Crystal record: MgCd2Zn2Se5 (R3m)

MgCd2Zn2Se5 was built from MgCd2Zn2S5 (R3m; itself made from ZnS by substitution) by replacing S by Se.

How was it computed?
The geometry is from r2SCAN (our DFT code, 500 eV cutoff) under symmetry constraints. Single-point runs followed with the hybrid HSE06 (our DFT code).

Computing times, on virtual CPUs of a shared AMD EPYC server
Method | k-points | One run
r2SCAN (our DFT code) | 7×7×7 | 2.7 min on 1 CPU
r2SCAN+D3(BJ) (our DFT code) | 7×7×7 | 2 min on 1 CPU
HSE06 (our DFT code) | 4×4×4 | 68 s on 4 CPUs
r2SCAN0 (our DFT code) | 4×4×4 | 1.9 min on 4 CPUs
One run is the wall time to compute the 10-atom cell from scratch, at fixed geometry with those k-points, plus any analysis of its bands, orbitals and charges, which differs between methods.

For the thermal conductivity, force constants were fitted to randomly displaced supercells, with k-meshes of their own, for the phonons' Boltzmann equation with three-phonon, four-phonon and isotope scattering. The crystal is perfect, ordered and at its 0 K volume, and conduction and scattering by electrons are left out. With r2SCAN or PBEsol, half of about 90 measured crystals came within a fifth and nine in ten within a factor of 2, not counting the softest and most anharmonic, for which no value is given. A random alloy can conduct several times less than an ordered one, and tens of times less if its masses differ widely. A learned potential lacks long-range dipole forces, and is typically 10 to 25% from DFT.

What does the calculation predict?
Property | Method and value
Band gap (eV) | r2SCAN gives 1.50, HSE06 gives 1.99
Formation energy (eV/atom) | r2SCAN gives −0.915
Volume per atom (Å³) | r2SCAN gives 25.81
Mean lattice thermal conductivity at 300 K (W/(m K)) | r2SCAN gives 5.21

In r2SCAN the gap is direct; the valence edge is mainly Se p; the conduction edge is mainly Zn s and Se s. r2SCAN0 typically makes a semiconductor's gap 0.7 eV too wide. The hybrid r2SCAN0 in our DFT code disagrees on the band gap, giving 2.94 eV. vdW-DF2 typically makes a semiconductor's gap 1.0 eV too narrow. VdW-DF2 in the program VASP disagrees on the band gap, giving 0.76 eV.

What is known of its stability?
At 0 K, r2SCAN finds no imaginary vibration at the zone centre.

Where are the atoms?
{"space_group": "R3m (No. 160, hexagonal axes)", "abc_angstrom": [4.165, 4.165, 51.546], "angles": [90, 90, 120], "sites": [["Mg", "3a", 0, 0, 0.7335], ["Se", "3a", 0, 0, 0.6837], ["Se", "3a", 0, 0, 0.0837], ["Se", "3a", 0, 0, 0.4882], ["Se", "3a", 0, 0, 0.2168], ["Se", "3a", 0, 0, 0.9455], ["Zn", "3a", 0, 0, 0.5358], ["Zn", "3a", 0, 0, 0.2644], ["Cd", "3a", 0, 0, 0.1349], ["Cd", "3a", 0, 0, 0.9968]]}